Relaxed structures: SiGe

Films of SiGe with (100) faces were cut to different thicknesses. Hydrogen caps every broken bond. Indices refer to the conventional cell of the ordered crystal (I-4m2). On the cubic axes of the simpler crystal in which Ge and Si aren't told apart, (100) is of the type {110}. The in-plane lattice was held at the bulk's, and all atoms relaxed.

The (100) surface of SiGe (I-4m2), 3.9 Å film, hydrogen-capped, relaxed in PBEsol (GPAW):
24
Lattice="16.6297 0 0 0 3.9337 0 0 0 17.509" pbc="T T F"
H 2.272 0 6.546
H 13.382 0 6.461
H 10.189 1.967 6.477
H 7.797 0 6.621
H 4.698 1.967 6.634
H 15.753 1.967 6.55
Ge 12.498 0 7.748
Ge 1.34 0 7.8
Si 6.906 0 7.841
Si 5.601 1.967 7.843
Ge 11.092 1.967 7.752
Si 16.616 1.967 7.788
Si 8.301 0 9.721
Si 13.916 0 9.666
Ge 9.655 1.967 9.709
Si 15.221 1.967 9.668
Ge 2.777 0 9.757
Ge 4.183 1.967 9.761
H 13.013 0 10.875
H 16.112 1.967 10.888
H 1.874 0 11.032
H 7.438 0 10.959
H 5.067 1.967 11.048
H 10.587 1.967 10.963

The (100) surface of SiGe (I-4m2), 5.9 Å film, hydrogen-capped, relaxed in PBEsol (GPAW):
30
Lattice="16.6297 0 0 0 3.9337 0 0 0 19.4691" pbc="T T F"
H 2.211 0 6.491
H 13.406 0 6.52
H 10.225 1.967 6.484
H 7.833 0 6.609
H 4.718 1.967 6.571
H 15.695 1.967 6.604
Ge 1.323 0 7.778
Si 6.917 0 7.81
Ge 12.509 0 7.802
Si 5.609 1.967 7.79
Ge 11.099 1.967 7.781
Si 16.595 1.967 7.816
Ge 2.778 0 9.735
Si 8.26 0 9.735
Si 13.919 0 9.735
Ge 4.214 1.967 9.735
Ge 9.64 1.967 9.735
Si 15.245 1.967 9.735
Ge 1.323 0 11.691
Si 6.917 0 11.659
Ge 12.509 0 11.667
Si 5.609 1.967 11.68
Ge 11.099 1.967 11.688
Si 16.595 1.967 11.653
H 7.833 0 12.86
H 13.406 0 12.949
H 4.718 1.967 12.899
H 15.695 1.967 12.865
H 2.211 0 12.978
H 10.225 1.967 12.985

The (100) surface of SiGe (I-4m2), 7.8 Å film, hydrogen-capped, relaxed in PBEsol (GPAW):
36
Lattice="16.6297 0 0 0 3.9337 0 0 0 21.4292" pbc="T T F"
H 2.187 0 6.474
H 13.418 0 6.517
H 10.237 1.967 6.465
H 7.843 0 6.623
H 4.732 1.967 6.568
H 15.672 1.967 6.618
Ge 1.309 0 7.769
Si 6.922 0 7.823
Ge 12.516 0 7.796
Si 5.616 1.967 7.793
Ge 11.105 1.967 7.766
Si 16.582 1.967 7.824
Ge 2.771 0 9.722
Si 8.269 0 9.747
Si 13.912 0 9.741
Ge 4.209 1.967 9.732
Ge 9.652 1.967 9.726
Si 15.24 1.967 9.752
Ge 1.337 0 11.703
Si 6.925 0 11.677
Ge 12.524 0 11.697
Si 5.597 1.967 11.688
Ge 11.086 1.967 11.707
Si 16.584 1.967 11.682
Si 8.267 0 13.605
Si 13.931 0 13.637
Ge 4.201 1.967 13.633
Si 15.237 1.967 13.607
Ge 2.79 0 13.663
Ge 9.623 1.967 13.661
H 7.357 0 14.811
H 16.157 1.967 14.806
H 13.047 0 14.861
H 5.103 1.967 14.912
H 1.922 0 14.964
H 10.502 1.967 14.955
